Relaxed structures: Sr2CuWO6

Films of Sr2CuWO6 with (100) faces were cut to different thicknesses. Each has the bulk's composition, and bare surfaces. The in-plane lattice was held at the bulk's, and all atoms relaxed.

Sr2CuWO6 (I4/m), spin-polarized, relaxed in r2SCAN:
{"group": "I4/m", "cell": {"a": 5.391, "c": 8.544}, "sites": [["Cu", "2a", 0, 0, 0], ["O", "4e", 0, 0, 0.2753], ["O", "8h", 0.2, 0.7062, 0.5], ["Sr", "4d", 0, 0.5, 0.25], ["W", "2b", 0, 0, 0.5]]}

Sr2CuWO6 (I4/m), spin-polarized, relaxed in PBEsol:
{"group": "I4/m", "cell": {"a": 5.364, "c": 8.502}, "sites": [["Cu", "2a", 0, 0, 0], ["O", "4e", 0, 0, 0.2738], ["O", "8h", 0.1956, 0.7011, 0.5], ["Sr", "4d", 0, 0.5, 0.25], ["W", "2b", 0, 0, 0.5]]}

The (100) surface of Sr2CuWO6 (I4/m), 5.4 Å film, spin-polarized, relaxed in r2SCAN:
20
Lattice="8.5429 0 0 0 5.391 0 0 0 17.829" pbc="T T F"
O 0 1.639 6.227
O 4.271 4.38 6.934
O 0 4.427 7.27
Sr 2.206 0.073 7.374
Sr 6.337 0.073 7.374
W 0 2.646 7.653
Cu 4.271 2.843 7.79
O 1.918 2.749 7.937
O 6.625 2.749 7.937
O 4.271 1.215 8.667
O 0 1.48 9.162
O 2.354 5.337 9.892
O 6.189 5.337 9.892
Cu 0 5.244 10.039
W 4.271 0.049 10.176
Sr 2.065 2.622 10.455
Sr 6.478 2.622 10.455
O 4.271 3.66 10.559
O 0 3.706 10.895
O 4.271 1.057 11.602

The (100) surface of Sr2CuWO6 (I4/m), 5.4 Å film, spin-polarized, relaxed in PBEsol:
20
Lattice="8.4979 0 0 0 5.3646 0 0 0 17.829" pbc="T T F"
O 0 1.603 6.225
O 4.249 4.419 6.996
O 0 4.388 7.069
Sr 2.156 0.094 7.412
Sr 6.342 0.094 7.412
W 0 2.656 7.622
Cu 4.249 2.866 7.816
O 1.882 2.765 7.972
O 6.616 2.765 7.972
O 4.249 1.276 8.705
O 0 1.406 9.124
O 2.367 5.282 9.857
O 6.131 5.282 9.857
Cu 0 5.181 10.013
W 4.249 0.026 10.207
Sr 2.093 2.588 10.417
Sr 6.405 2.588 10.417
O 0 3.628 10.833
O 4.249 3.659 10.76
O 4.249 1.079 11.604

The (100) surface of Sr2CuWO6 (I4/m), 8.0 Å film, spin-polarized, relaxed in r2SCAN:
30
Lattice="8.5429 0 0 0 5.391 0 0 0 20.508" pbc="T T F"
O 0 1.388 6.205
O 4.271 4.086 6.518
Sr 2.295 5.213 7.3
Sr 6.248 5.213 7.3
O 0 4.277 7.412
W 0 2.454 7.599
Cu 4.271 2.674 7.629
O 1.909 2.534 7.77
O 6.634 2.534 7.77
O 4.271 0.974 8.577
O 0 1.605 9.309
O 4.271 3.774 9.294
Cu 0 0 10.254
O 2.302 0 10.254
W 4.271 0 10.254
O 6.241 0 10.254
Sr 2.206 2.695 10.254
Sr 6.337 2.695 10.254
O 4.271 1.617 11.214
O 0 3.786 11.199
O 4.271 4.417 11.931
O 1.909 2.857 12.738
O 6.634 2.857 12.738
Cu 4.271 2.717 12.879
W 0 2.937 12.909
O 0 1.114 13.096
Sr 2.295 0.178 13.208
Sr 6.248 0.178 13.208
O 4.271 1.305 13.99
O 0 4.003 14.303

The (100) surface of Sr2CuWO6 (I4/m), 8.0 Å film, spin-polarized, relaxed in PBEsol:
30
Lattice="8.4979 0 0 0 5.3646 0 0 0 20.508" pbc="T T F"
O 0 1.371 6.203
O 4.249 4.07 6.555
O 0 4.261 7.334
Sr 2.274 5.182 7.337
Sr 6.224 5.182 7.337
W 0 2.448 7.592
Cu 4.249 2.655 7.654
O 1.91 2.538 7.781
O 6.588 2.538 7.781
O 4.249 0.962 8.566
O 0 1.601 9.304
O 4.249 3.734 9.306
Cu 0 0 10.254
O 2.295 0 10.254
W 4.249 0 10.254
O 6.203 0 10.254
Sr 2.175 2.682 10.254
Sr 6.323 2.682 10.254
O 4.249 1.631 11.202
O 0 3.764 11.204
O 4.249 4.403 11.942
O 1.91 2.827 12.727
O 6.588 2.827 12.727
Cu 4.249 2.709 12.854
W 0 2.916 12.916
Sr 2.274 0.183 13.171
Sr 6.224 0.183 13.171
O 0 1.104 13.174
O 4.249 1.294 13.953
O 0 3.994 14.305

The (100) surface of Sr2CuWO6 (I4/m), 10.7 Å film, spin-polarized, relaxed in r2SCAN:
40
Lattice="8.5429 0 0 0 5.391 0 0 0 23.1871" pbc="T T F"
O 0 1.345 6.116
O 4.271 4.03 6.536
O 0 4.204 7.207
Sr 2.27 5.135 7.257
Sr 6.273 5.135 7.257
W 0 2.403 7.511
Cu 4.271 2.606 7.625
O 1.897 2.515 7.784
O 6.646 2.515 7.784
O 4.271 0.878 8.543
O 0 1.455 9.171
O 4.271 3.619 9.356
O 2.331 5.279 10.184
W 4.271 5.293 10.163
O 6.212 5.279 10.184
Sr 2.108 2.583 10.275
Sr 6.435 2.583 10.275
Cu 0 5.381 10.351
O 4.271 1.479 11.25
O 0 3.749 11.237
O 0 1.217 11.937
O 4.271 4.338 11.95
Cu 4.271 2.706 12.836
Sr 2.164 0.113 12.912
Sr 6.379 0.113 12.912
W 0 2.794 13.024
O 1.94 2.808 13.003
O 6.603 2.808 13.003
O 0 4.467 13.831
O 4.271 1.24 14.016
O 0 1.817 14.644
O 2.374 0.181 15.403
O 6.168 0.181 15.403
Cu 0 0.09 15.562
W 4.271 0.293 15.676
Sr 2.001 2.951 15.93
Sr 6.542 2.951 15.93
O 4.271 3.883 15.981
O 0 4.056 16.651
O 4.271 1.35 17.071

The (100) surface of Sr2CuWO6 (I4/m), 10.7 Å film, spin-polarized, relaxed in PBEsol:
40
Lattice="8.4979 0 0 0 5.3646 0 0 0 23.1871" pbc="T T F"
O 0 1.327 6.136
O 4.249 3.993 6.556
O 0 4.192 7.162
Sr 2.252 5.098 7.324
Sr 6.246 5.098 7.324
W 0 2.401 7.521
Cu 4.249 2.582 7.657
O 1.898 2.521 7.803
O 6.6 2.521 7.803
O 4.249 0.856 8.522
O 0 1.472 9.192
O 4.249 3.588 9.346
O 2.304 5.248 10.175
O 6.193 5.248 10.175
W 4.249 5.263 10.189
Sr 2.097 2.565 10.274
Sr 6.4 2.565 10.274
Cu 0 5.341 10.343
O 4.249 1.507 11.201
O 0 3.705 11.252
O 4.249 4.342 11.935
O 0 1.175 11.986
Cu 4.249 2.706 12.844
Sr 2.151 0.117 12.913
Sr 6.346 0.117 12.913
W 0 2.784 12.998
O 1.944 2.799 13.012
O 6.553 2.799 13.012
O 0 4.459 13.841
O 4.249 1.21 13.995
O 0 1.827 14.665
O 2.351 0.161 15.384
O 6.147 0.161 15.384
Cu 0 0.1 15.53
W 4.249 0.282 15.666
Sr 1.997 2.949 15.863
Sr 6.501 2.949 15.863
O 4.249 3.855 16.025
O 0 4.054 16.631
O 4.249 1.355 17.051
